Relaxed structures: Ir2CoGe4

The outermost plane of Ge on both faces of a (110) film of Ir2CoGe4 was replaced by Al or Si. The film has 21 atoms in its cell. They relaxed, at the in-plane lattice that an earlier step gave it.

A (110) film of Ir2CoGe4, about 10 Å thick (on the ordered crystal's own axes), relaxed in PBEsol:
21
Lattice="6.1451 0 0 -2.5405 5.5888 0 0 0 22.2608" pbc="T T F"
Ge 1.524 0.27 6.659
Ir 3.067 1.934 7.359
Ge -0.888 2.922 7.519
Co 3.719 4.535 7.865
Ge 4.471 0.294 8.328
Ir 0.624 1.536 8.671
Ge 2.254 3.232 9.242
Ge -1.245 4.882 9.81
Ir 3.029 0.9 10.249
Ge -0.834 1.921 10.636
Co 3.605 3.465 11.13
Ge 1.898 5.009 11.625
Ir 0.576 0.441 12.012
Ge 2.309 2.048 12.451
Ge -1.189 3.698 13.018
Ir 0.44 5.393 13.59
Ge 5.279 1.047 13.933
Co 3.49 2.394 14.396
Ge 1.953 4.008 14.742
Ir -2.003 4.996 14.902
Ge 2.081 1.071 15.602

A (110) film of Ir2CoGe4, about 10 Å thick (on the ordered crystal's own axes), with Al for the outermost Ge, relaxed in PBEsol:
21
Lattice="6.1451 0 0 -2.5405 5.5888 0 0 0 21.9485" pbc="T T F"
Al 1.88 0.059 6.799
Ir 3.123 2.074 7.189
Ge -0.797 2.999 7.187
Co 3.684 4.505 7.79
Ge 4.503 0.376 8.113
Ir 0.612 1.539 8.422
Ge 2.195 3.242 9.11
Ge -1.266 4.923 9.687
Ir 3.039 0.922 10.045
Ge -0.794 1.891 10.451
Co 3.605 3.465 10.974
Ge 1.858 5.039 11.497
Ir 0.566 0.419 11.904
Ge 2.33 2.006 12.262
Ge -1.131 3.687 12.838
Ir 0.453 5.391 13.527
Ge 5.246 0.965 13.835
Co 3.526 2.425 14.159
Ge 1.861 3.93 14.761
Ir -2.059 4.855 14.76
Al 1.725 1.282 15.15

A (110) film of Ir2CoGe4, about 10 Å thick (on the ordered crystal's own axes), with Si for the outermost Ge, relaxed in PBEsol:
21
Lattice="6.1451 0 0 -2.5405 5.5888 0 0 0 21.9485" pbc="T T F"
Si 1.575 0.264 6.673
Ir 3.064 1.919 7.15
Ge -0.895 2.939 7.289
Co 3.741 4.563 7.697
Ge 4.48 0.32 8.179
Ir 0.617 1.571 8.462
Ge 2.279 3.229 9.056
Ge -1.247 4.897 9.659
Ir 3.028 0.913 10.093
Ge -0.818 1.918 10.469
Co 3.605 3.465 10.974
Ge 1.883 5.011 11.479
Ir 0.577 0.428 11.855
Ge 2.311 2.032 12.29
Ge -1.214 3.7 12.892
Ir 0.447 5.359 13.486
Ge 5.27 1.021 13.769
Co 3.469 2.367 14.251
Ge 1.959 3.99 14.659
Ir -2 5.01 14.798
Si 2.03 1.077 15.275
